VPdIr2Pt2 (Cm)

This crystal was derived from VPt5 (C2/m) by replacing 20% of the Pt by Pd in an ordered pattern, then making a 2 + 2 superlattice of Pt and Ir (001) planes (on the ordered crystal's own axes).

We optimised the atoms and lattice with plane-wave r2SCAN in our DFT code, keeping the symmetry. We then ran the hybrid HISS+SOC (our DFT code) on the result. For comparison we relaxed it with the hybrid HSE06 (our DFT code) and the machine-learned potential MACE-MPA-0.

Computing times, on virtual CPUs of a shared AMD EPYC server
Method | k-points | One run
r2SCAN (our DFT code) | 7×7×4 | 3 min on 1 CPU
r2SCAN (VASP) | 7×7×4 | not given
OFR2 (VASP) | 7×7×4 | not given
r2SCAN+SOC (our DFT code) | 7×7×4 | 2.1 min on 4 CPUs
HSE06 (our DFT code) | 7×7×4 | 2.5 min on 8 CPUs
HISS+SOC (our DFT code) | 7×7×4 | 24 min on 16 CPUs
MACE-MPA-0 | n/a | under 1 s on 1 CPU
One run is the wall time to compute the 12-atom cell from scratch, at fixed geometry with those k-points, plus any analysis of its bands, orbitals and charges, which differs between methods.

HSE06 tends to make a metal's bands too wide and its moments too large, so a GGA is often nearer to measurement. HISS+SOC tends to make a metal's bands too wide and its moments too large, so a GGA is often nearer to measurement. HISS is a doubly range-separated hybrid on PBE, with exact exchange only at middle range. The density of states is a broadened average over interpolated bands, and can be 20% or more from the value at the Fermi level itself.

Method | Formation energy (eV/atom) | Volume per atom (Å³) | Bulk modulus (GPa) | Density of states within 0.4 eV of E_F (states/eV per atom)
r2SCAN | −0.222 | 14.41 | n/a | 1.04
HSE06 | −0.233 | 14.23 | n/a | 0.78
HISS+SOC | n/a | n/a | n/a | 0.68
MACE-MPA-0 | −0.223 | 14.70 | 263 | n/a

It has no band gap in r2SCAN, and the states at the Fermi level are mainly Ir d, V d and Pt d. It has none in HSE06 or HISS+SOC either.

At 0 K, MACE-MPA-0 finds no imaginary vibration in a supercell of 48 atoms.

The crystal is monoclinic (Cm). Its primitive cell in POSCAR format:
VPdIr2Pt2
1.0
4.7123 0 0.017
-2.3562 4.1184 -0.0085
1.617 0 8.9169
V Pd Ir Pt
2 2 4 4
Direct
0.9907 0 0.0041
0.508 0 0.4961
0.2497 0 0.2484
0.7477 0 0.7516
0.3367 0.6674 0.0034
0.6693 0.3326 0.0034
0.9144 0.3261 0.2449
0.5883 0.6739 0.2449
0.8323 0.6676 0.4978
0.1647 0.3324 0.4978
0.4125 0.3269 0.7538
0.0856 0.6731 0.7538